Relaxed structures: WP2

Films of WP2 with (110) faces were cut to different thicknesses. Each has the bulk's composition, and bare surfaces. The in-plane lattice was held at the bulk's, and all atoms relaxed.

The (110) surface of WP2 (C2/m), 5.8 Å film, relaxed in PBEsol (Quantum ESPRESSO):
12
Lattice="4.511 0.0004 0 -1.1023 6.6236 0 0 0 18.2082" pbc="T T F"
P 2.23 4.197 6.684
P 2.214 0.564 7.124
W 0.038 5.049 7.295
P 4.322 0.407 7.887
W 1.188 2.523 8.165
P 3.469 3.322 8.722
P 1.156 4.997 9.486
W 3.437 5.797 10.043
P 1.405 1.29 10.321
W 0.076 3.27 10.913
P 3.513 1.132 11.084
P 2.395 4.123 11.524

The (110) surface of WP2 (C2/m), 8.7 Å film, relaxed in PBEsol (Quantum ESPRESSO):
18
Lattice="4.511 0.0004 0 -1.1023 6.6236 0 0 0 21.1053" pbc="T T F"
P 2.229 4.249 6.655
P 2.21 0.59 7.16
W 0.033 5.085 7.313
P 4.335 0.431 7.922
W 1.162 2.576 8.152
P 3.431 3.363 8.741
P 1.158 4.902 9.455
W 3.454 5.72 10.104
P 1.303 1.212 10.156
P 3.326 1.05 10.95
W 0.073 3.165 11.001
P 2.369 3.983 11.65
P 0.096 5.522 12.364
W 2.365 6.309 12.953
P 0.294 1.831 13.183
W 3.494 3.8 13.792
P 2.419 1.671 13.945
P 1.298 4.636 14.45

The (110) surface of WP2 (C2/m), 11.6 Å film, relaxed in PBEsol (Quantum ESPRESSO):
24
Lattice="4.511 0.0004 0 -1.1023 6.6236 0 0 0 24.0023" pbc="T T F"
P 2.226 4.237 6.652
P 2.198 0.59 7.159
W 0.023 5.083 7.322
P 4.325 0.428 7.913
W 1.155 2.571 8.158
P 3.419 3.358 8.744
P 1.165 4.898 9.448
W 3.451 5.718 10.099
P 1.299 1.207 10.152
P 3.322 1.04 10.954
W 0.064 3.168 10.999
P 2.346 3.998 11.695
P 0.082 5.452 12.307
P 0.209 1.786 13.048
W 2.365 6.282 13.003
P 2.232 1.619 13.85
W 3.488 3.732 13.903
P 1.263 4.552 14.555
P -0.99 6.092 15.258
W 2.376 0.255 15.844
P 3.717 2.399 16.09
W 2.406 4.367 16.68
P 1.333 2.236 16.844
P 0.203 5.213 17.35
